Sn3SiS4Se4 (P-3m1)

This crystal was modelled from Sn3GeS4Se4 (P-3m1; itself made from SnSe2 by substitution) by replacing Ge by Si.

How was it computed?
The geometry is from r2SCAN+D3(BJ) (VASP, 500 eV cutoff) under symmetry constraints. Single-point runs followed with GLLB-SC (GPAW).

Computing times, on virtual CPUs of a shared Intel Xeon server
Method | k-points | One run
r2SCAN+D3(BJ) (VASP) | 8×8×1 | not given
r2SCAN+D3(BJ) (GPAW) | 8×8×1 | 11 min on 8 CPUs
GLLB-SC (GPAW) | 8×8×1 | 1.7 min on 2 CPUs
One run is the wall time to compute the 12-atom cell from scratch, at fixed geometry with those k-points, plus any analysis of its bands, orbitals and charges, which differs between methods.

The formation energy's elemental references include the S8 molecule.

Where are the atoms?
The crystal is trigonal (P-3m1). Its primitive cell in extended XYZ format, in Å:
12
Lattice="1.825 3.161 0 -3.65 0 0 0 0 24.2401" pbc="T T T"
S -1.825 1.054 23.029
S 0 2.107 20.034
S -1.825 1.054 4.206
S 0 2.107 1.212
Si 0 0 0
Se -1.825 1.054 10.489
Se 0 2.107 7.304
Se -1.825 1.054 16.936
Se 0 2.107 13.751
Sn 0 0 18.563
Sn 0 0 5.677
Sn 0 0 12.12

What does the calculation predict?
Property | Method and value
Band gap (eV) | r2SCAN+D3(BJ) gives 0.68, GLLB-SC gives 1.08
Formation energy (eV/atom) | r2SCAN+D3(BJ) gives −0.446
Volume per atom (Å³) | r2SCAN+D3(BJ) gives 23.31
Harmonic-mean electron mass (m_e) | r2SCAN+D3(BJ) gives 0.469, GLLB-SC gives 0.442

In r2SCAN+D3(BJ) the gap is indirect; the valence edge is mainly Se p; the conduction edge is mainly S p and Si s. Local-orbital vdW-DF in the program SIESTA disagrees on the volume per atom, giving 26.43 Å³. LDA in the program ABINIT disagrees on the band gap, giving 0.24 eV.

What is known of its stability?
At 0 K, the machine-learned potential PET-OMAD-S+D3(BJ) finds no imaginary vibration in a supercell of 48 atoms.